Relaxed structures: SeO2

The amount of Pb in SeO2 was varied, by putting it in place of one Se atom (site 2 of 2) in cells of 48, 24 and 12 atoms. In each cell the atoms and the lattice relaxed.

Pb substituting for Se (site 2 of 2) in SeO2 (Pmc21), 6.25% Pb, relaxed in rVV10 (our DFT code):
48
Lattice="-0.0484 -8.3016 -0.2282 -5.3482 3.9258 -8.1506 5.1985 -4.3183 -8.2909" pbc="T T T"
O 0.423 -5.634 -14.661
O -0.887 -1.466 -14.602
O 1.104 -9.352 -12.754
O -1.426 -5.209 -12.452
Se 0.128 -7.874 -12.391
Se -0.354 -3.7 -12.267
O 1.194 -4.668 -11.976
O -1.381 -0.477 -11.831
O 0.51 -7.706 -10.721
O -0.6 -3.342 -10.668
O 2.549 -10.105 -10.305
O -2.734 -6.075 -9.942
Se 2.709 -3.434 -9.605
Pb 2.482 -7.994 -9.513
Se -2.709 0.617 -9.421
Se -2.593 -3.612 -9.125
O 2.308 -5.893 -8.871
O -2.76 -1.971 -8.775
O 1.237 -3.537 -8.523
Se 0.629 -5.322 -8.272
O 3.89 -3.382 -8.24
O -1.335 0.528 -8.155
O -4.118 0.597 -8.185
Se 4.936 -5.018 -8.013
O -1.461 -4.092 -7.955
Se -5.096 -0.987 -7.98
O 1.085 -8.508 -7.867
O 3.916 -8.359 -7.859
Se -0.401 -1.073 -7.927
O -4.19 -4.21 -7.756
O 0.753 -5.411 -6.619
O -0.736 -1.39 -6.315
O -2.554 1.717 -5.781
Se -2.637 -4.975 -5.749
O 2.603 -2.412 -5.723
Se 2.55 -9.116 -5.59
Se 2.607 -4.892 -4.992
Se -2.73 -0.876 -5.02
O -2.766 -2.509 -4.596
O 2.541 -6.483 -4.539
O -1.223 -4.973 -4.448
O 1.168 -9.147 -4.299
Se 0.044 -7.684 -4.166
Se -0.316 -3.455 -4.026
O 1.22 -4.313 -3.662
O -1.424 -0.447 -3.742
O 0.167 -7.356 -2.552
O -0.765 -3.297 -2.365

Pb substituting for Se (site 2 of 2) in SeO2 (Pmc21), 6.25% Pb, relaxed in LDA (CP2K):
48
Lattice="-0.0198 -7.8404 -0.3074 -5.1919 3.6433 -7.9958 5.0059 -4.1772 -8.1885" pbc="T T T"
O 0.524 -5.676 -14.465
O -0.921 -1.728 -14.343
O 1.035 -8.83 -12.744
O -1.364 -4.926 -12.457
Se 0.244 -7.334 -12.217
Se -0.495 -3.402 -12.032
O 1.09 -4.339 -11.824
O -1.358 -0.453 -11.668
O 0.562 -7.422 -10.538
O -0.73 -3.323 -10.379
O 2.527 -9.676 -10.268
O -2.644 -5.848 -10
Se 2.626 -3.474 -9.502
Pb 2.427 -7.74 -9.369
Se -2.647 0.396 -9.363
Se -2.515 -3.624 -9.095
O 2.312 -5.732 -8.752
O -2.626 -1.996 -8.609
O 1.153 -3.491 -8.468
Se 0.568 -5.242 -8.137
O 3.747 -3.411 -8.087
O -3.997 0.41 -8.098
O -1.315 0.37 -8.088
Se 4.724 -5.028 -7.902
O -1.373 -4.129 -7.9
Se -4.876 -1.197 -7.863
O 1.039 -8.164 -7.79
O 3.793 -8.144 -7.771
Se -0.462 -1.225 -7.807
O -3.999 -4.165 -7.714
O 0.751 -5.271 -6.503
O -0.884 -1.5 -6.215
O -2.516 -6.165 -6.082
Se -2.546 -4.56 -5.838
Se 2.444 -8.513 -5.73
O 2.467 -2.277 -5.72
Se -2.668 -0.674 -4.955
Se 2.541 -4.541 -4.918
O -1.176 -4.624 -4.492
O 1.104 -8.581 -4.429
O 2.459 -6.149 -4.386
O -2.696 -2.307 -4.392
Se 0.152 -7.066 -4.113
Se -0.372 -3.127 -3.967
O 1.189 -4.013 -3.66
O -1.387 -0.259 -3.727
O 0.231 -6.986 -2.47
O -0.749 -3.119 -2.292

Pb substituting for Se (site 2 of 2) in SeO2 (Pmc21), 12.5% Pb, relaxed in rVV10 (our DFT code):
24
Lattice="-5.3227 4.0436 -0.1479 5.3227 4.0436 -0.1479 0 -3.7689 -8.4314" pbc="T T T"
O -1.317 1.393 -8.618
O 1.317 -2.651 -8.47
Se 0.258 3.764 -8.498
Se -0.258 -0.28 -8.35
O 1.207 0.601 -8.119
O 4.116 0.601 -8.119
O 0.575 3.506 -6.863
O -0.575 -0.537 -6.715
O 2.661 1.5 -5.869
Se 2.661 3.122 -5.781
Se -2.661 3.267 -5.104
O -2.661 1.625 -4.707
O 1.283 3.199 -4.34
O -1.283 -0.844 -4.192
Se 0.299 4.675 -4.226
Se -0.299 0.631 -4.078
O -1.341 3.74 -3.913
O 1.341 -0.304 -3.765
O 0.542 5.02 -2.59
O -0.542 0.976 -2.442
O 2.661 2.633 -1.875
Se -2.661 5.053 -1.381
Pb 2.661 4.802 -1.323
O -2.661 2.777 -0.671

Pb substituting for Se (site 2 of 2) in SeO2 (Pmc21), 12.5% Pb, relaxed in r2SCAN+rVV10 (VASP):
24
Lattice="-5.1876 4.0252 -0.0348 5.1876 4.0252 -0.0348 0 -3.9789 -8.1876" pbc="T T T"
O 1.29 -2.937 -8.158
O -1.29 1.088 -8.193
Se -0.236 -0.498 -8.053
Se 0.236 3.527 -8.088
O 1.18 0.393 -7.76
O 4.008 0.393 -7.76
O -0.53 -0.86 -6.457
O 0.53 3.165 -6.492
O 2.594 1.4 -5.466
Se 2.594 3.007 -5.455
Se -2.594 3.14 -4.852
O -2.594 1.527 -4.43
O -1.278 -0.903 -4.015
Se -0.266 0.515 -3.955
O 1.278 3.122 -4.05
Se 0.266 4.541 -3.99
O 1.291 -0.439 -3.652
O -1.291 3.586 -3.687
O 0.495 4.909 -2.378
O -0.495 0.884 -2.343
O 2.594 2.678 -1.603
Pb 2.594 4.833 -1.16
Se -2.594 5.059 -1.206
O -2.594 2.784 -0.632

Pb substituting for Se (site 2 of 2) in SeO2 (Pmc21), 12.5% Pb, relaxed in LDA (CP2K):
24
Lattice="-5.1582 3.8585 -0.1383 5.1582 3.8585 -0.1383 0 -3.6121 -8.3116" pbc="T T T"
Se 0.299 3.499 -8.393
Se -0.299 -0.359 -8.254
O 1.166 0.522 -8.002
O 3.992 0.522 -8.002
O 0.601 3.312 -6.748
O -0.601 -0.546 -6.609
O 2.579 1.374 -5.831
Se 2.579 3.001 -5.742
Se -2.579 3.208 -4.986
O -2.579 1.544 -4.514
O 1.242 3.023 -4.302
O -1.242 -0.836 -4.164
Se 0.396 4.547 -4.137
Se -0.396 0.688 -3.999
O -1.276 3.648 -3.824
O 1.276 -0.211 -3.685
O 0.635 4.815 -2.492
O -0.635 0.957 -2.354
O 2.579 2.499 -1.903
Se -2.579 4.738 -1.427
Pb 2.579 4.528 -1.215
O -2.579 2.651 -0.569
O -1.247 4.9 -0.239
O 1.247 1.042 -0.101

Pb substituting for Se (site 2 of 2) in SeO2 (Pmc21), 25% Pb, relaxed in rVV10 (our DFT code):
12
Lattice="0.0956 -4.0374 0.1831 -5.6628 0.1283 0.0756 0.1271 0.3977 -8.0429" pbc="T T T"
Se -0.249 -0.489 -7.759
O -1.266 -3.207 -7.733
O -4.292 -3.53 -7.42
O -0.387 -0.633 -5.928
Se -2.161 -0.428 -5.163
O -2.563 -1.988 -4.869
O -4.125 0.016 -3.555
O -1.242 -0.031 -3.565
Se -5.287 -2.799 -3.481
O -5.214 -2.326 -1.869
O -2.448 -1.695 -1.312
Pb -3.129 -3.718 -1.223

Pb substituting for Se (site 2 of 2) in SeO2 (Pmc21), 25% Pb, relaxed in LDA (GPAW):
12
Lattice="0.0542 -3.9007 0.2088 -5.4425 0.0702 0.0666 0.1174 0.446 -7.8338" pbc="T T T"
Se -0.287 -0.394 -7.566
O -1.322 -2.991 -7.489
O -4.187 -3.357 -7.223
O -0.388 -0.512 -5.764
Se -2.121 -0.43 -5.001
O -2.375 -2.001 -4.674
O -3.927 -0.058 -3.492
O -1.182 -0.035 -3.453
Se -5.122 -2.762 -3.411
O -5.006 -2.316 -1.804
O -2.377 -1.605 -1.288
Pb -3.069 -3.556 -1.169

Pb substituting for Se (site 2 of 2) in SeO2 (Pmc21), 25% Pb, relaxed in r2SCAN+rVV10 (VASP):
12
Lattice="0.0521 -3.9685 0.1719 -5.5381 0.0683 0.0783 0.1325 0.3723 -7.9911" pbc="T T T"
O -1.351 -3.155 -7.657
Se -0.259 -0.437 -7.718
O -4.285 -3.434 -7.383
O -0.366 -0.642 -5.928
Se -2.068 -0.505 -5.127
O -2.388 -2.05 -4.781
O -1.145 -0.11 -3.585
Se -5.194 -2.868 -3.487
O -3.974 -0.053 -3.519
O -5.168 -2.425 -1.88
O -2.493 -1.642 -1.301
Pb -3.152 -3.624 -1.203
